K2MnCoF6 (P4/mmm)

The starting structure is that of KMnF3 (Pm-3m), with half of the Mn replaced by Co in one ordered arrangement.

The DFT code relaxed the cell in PBEsol, with the DFT code's soft PAW datasets, plane waves to 420 eV, Gaussian smearing of 0.1 eV. That geometry also served for r2SCAN. A copy was also relaxed with the machine-learned potential PET-OMat-S.

Computing times, on virtual CPUs of a shared Intel Xeon (Granite Rapids) server
Method | k-points | One run
PBEsol | 8×8×4 | 1.8 min on 2 CPUs
r2SCAN | 8×8×4 | 2.2 min on 2 CPUs
HSE06 | 5×5×2 | 2.7 min on 4 CPUs
PET-OMat-S | n/a | under 1 s on 1 CPU
One run is the wall time to compute the 10-atom cell from scratch, at fixed geometry with those k-points, plus any analysis of its bands, orbitals and charges, which differs between methods.

PBEsol often misses the gap of magnetic compounds like this one. The formation energy's elemental references include antiferromagnetic fcc Mn. Bulk K2MnCoF6 was computed with parallel spins. At its relaxed geometry under PBEsol, the lower of two antiparallel starts ends about 35 meV per magnetic atom lower, so the moment, gap and stability given are not the ground state's. The k-mesh alone can make changes of about 3% in the density of states, so its trend here is hardly resolved.

The crystal is tetragonal (P4/mmm). Its primitive cell in extended XYZ format, in Å:
10
Lattice="4.0737 0 0 0 0 -4.0737 0 8.2797 0" pbc="T T T"
F 0 2.05 0
F 0 0 -2.037
F 2.037 0 0
F 0 6.23 0
F 0 4.14 -2.037
F 2.037 4.14 0
K 2.037 1.944 -2.037
K 2.037 6.336 -2.037
Mn 0 4.14 0
Co 0 0 0

Property | PBEsol | PET-OMat-S | r2SCAN
Formation energy (eV/atom) | −2.321 | n/a | n/a
Spin moment per atom (μB) | 0.77 | n/a | 0.78
Volume per atom (Å³) | 13.74 | 14.76 | n/a
Bulk modulus (GPa) | 74 | 65 | n/a

It has no band gap in PBEsol, and the states at the Fermi level are mainly Co d.

At 0 K, PBEsol finds no imaginary vibration at the zone centre, though PET-OMat-S finds it unstable, with imaginary vibration in a supercell of 40 atoms (down to 72i cm⁻¹).